Sc4In2YGaN8 (Immm)

Sc4In2YGaN8 was derived from Sc2InAlN4 (Cmmm; itself made from ScN by substitution) by replacing Al by Ga, then replacing Ga by Y, then replacing 50% of the Y by Ga in an ordered pattern.

Method
Structure relaxed by PBE in the program VASP. Also run on that structure: r2SCAN (VASP). Relaxed separately: the machine-learned potential PET-OMAD-S+D3(BJ).

Computing times, on virtual CPUs of a shared server
Method | k-points | One run
PBE (VASP) | 5×5×5 | 5.4 min on 2 CPUs
r2SCAN (VASP) | 5×5×5 | 3.8 min on 6 CPUs
PET-OMAD-S+D3(BJ) | n/a | under 1 s on 1 CPU
One run is the wall time to compute the 16-atom cell from scratch, at fixed geometry with those k-points, plus any analysis of its bands, orbitals and charges, which differs between methods.

Properties
Property | PBE | PET-OMAD-S+D3(BJ) | r2SCAN
Band gap (eV) | 0.00 | n/a | 0.30
Formation energy (eV/atom) | −1.012 | −1.306 | n/a
Volume per atom (Å³) | 12.20 | 11.48 | n/a
Bulk modulus (GPa) | n/a | 196 | n/a

It has no band gap in PBE.

Stability
At 0 K, PET-OMAD-S+D3(BJ) finds no imaginary vibration at the zone centre. Its PBE energy of mixing from Sc2InYN4 and Sc2InGaN4 in the Cmmm structure is +14 meV/atom.

Structure
The crystal is orthorhombic (Immm). Its primitive cell in fractional coordinates:
a, b, c = 6.47, 6.534, 6.534 Å; α, β, γ = 91.18°, 119.68°, 119.68°
N 0.5 0.7513 0.2487
N 0 0.2533 0.7467
N 0.5 0.2487 0.7513
N 0 0.7467 0.2533
N 0.9813 0.2374 0.2374
N 0.5066 0.7626 0.7626
N 0.4934 0.2374 0.2374
N 0.0187 0.7626 0.7626
Ga 0.5 0 0
Y 0 0.5 0.5
Sc 0 0 0.5
Sc 0.5 0.5 0
Sc 0 0.5 0
Sc 0.5 0 0.5
In 0 0 0
In 0.5 0.5 0.5

Y has 6 N at 2.30 to 2.32 Å; Sc has 6 N at 2.29 to 2.34 Å; In has 6 N at 2.26 to 2.37 Å.